Computed properties of LaYS2 (P4/mmm)

The starting structure is a calculated one from the Open Quantum Materials Database.

Method
r2SCAN: meta-GGA DFT (our DFT code), gave the structure
HSE06: hybrid DFT (our DFT code), relaxed for itself

Computing times, on virtual CPUs of a shared AMD EPYC server
Method | k-points | One run
r2SCAN (our DFT code) | 10×10×7 | 30 s on 1 CPU
r2SCAN+rVV10 (VASP) | 10×10×7 | not given
HSE06 (our DFT code) | 8×8×6 | 55 s on 2 CPUs
HISS (our DFT code) | 8×8×6 | 54 s on 2 CPUs
One run is the wall time to compute the 4-atom cell from scratch, at fixed geometry with those k-points, plus any analysis of its bands, orbitals and charges, which differs between methods.

The formation energy's elemental references include the S8 molecule. The plasma energy is the unscreened one, from the bands' slopes on the Fermi surface, which was sampled on a fine grid of its own, and not on the k-mesh. It is not the plasmon's energy, which is shifted by transitions between bands. Among metals that have been measured, Drude fits to optical data mostly come within 10% of such values for simple and noble metals. They are up to about 40% lower for transition metals and their compounds, and lower still for strongly correlated ones. The mean over directions is a root mean square. The resistivity is only the part that phonons cause in a perfect, ordered crystal, by the Boltzmann equation with harmonic phonons and no thermal expansion. In tests, half of 74 compounds measured 1.1 to 2 times r2SCAN's value, or 1.2 to 2.1 times PBEsol's, in part from their defects. A quarter measured more, carbides often several times as much, and a few about a third less than was computed. The mean over directions is the inverse of the mean conductivity, and is near a polycrystal's value. HSE06 tends to make a metal's bands too wide and its moments too large, so a GGA is often nearer to measurement.

Structure
The crystal is tetragonal (P4/mmm). Its primitive cell in fractional coordinates:
a, b, c = 4.05, 4.05, 5.716 Å; α, β, γ = 90°, 90°, 90°
S 0 0 0.5
S 0.5 0.5 0
Y 0.5 0.5 0.5
La 0 0 0

Properties
Property | Method and value
Formation energy (eV/atom) | r2SCAN gives −2.327, HSE06 gives −2.233
Volume per atom (Å³) | r2SCAN gives 23.44, HSE06 gives 23.13
Resistivity from phonons at 300 K (mean over directions), in μΩ cm | r2SCAN gives 25.9
Drude plasma energy (mean over directions), in eV | r2SCAN gives 6.13

It has no band gap in r2SCAN. It has none in HSE06 or HISS either.

Stability
At 0 K, r2SCAN finds no imaginary vibration in a supercell of 72 atoms.